Relaxed structures: SrCaF4

One point defect at a time was put into SrCaF4: Ca vacancy; Sr vacancy. The perfect cell has 48 atoms. Its lattice was held, and the atoms relaxed.

A neutral Ca vacancy in SrCaF4 (P4/mmm), 48-atom cell, spin-polarized, relaxed in PBEsol:
{"group": "I4/mmm", "cell": {"a": 11.162, "c": 11.235}, "sites": [["Ca", "2b", 0, 0, 0.5], ["Ca", "4c", 0, 0.5, 0], ["Ca", "8h", 0.246, 0.246, 0.5], ["F", "16m", 0.1237, 0.1237, 0.3806], ["F", "16m", 0.1411, 0.1411, 0.1262], ["F", "32o", 0.121, 0.375, 0.3811], ["Sr", "16n", 0, 0.2492, 0.2473]]}

A neutral Sr vacancy in SrCaF4 (P4/mmm), 48-atom cell, spin-polarized, relaxed in PBEsol:
{"group": "I4/mmm", "cell": {"a": 11.162, "c": 11.235}, "sites": [["Ca", "16n", 0, 0.2488, 0.2515], ["F", "16m", 0.1264, 0.1264, 0.373], ["F", "16m", 0.1285, 0.1285, 0.1424], ["F", "32o", 0.1244, 0.3748, 0.131], ["Sr", "2b", 0, 0, 0.5], ["Sr", "4c", 0, 0.5, 0], ["Sr", "8h", 0.2449, 0.2449, 0]]}
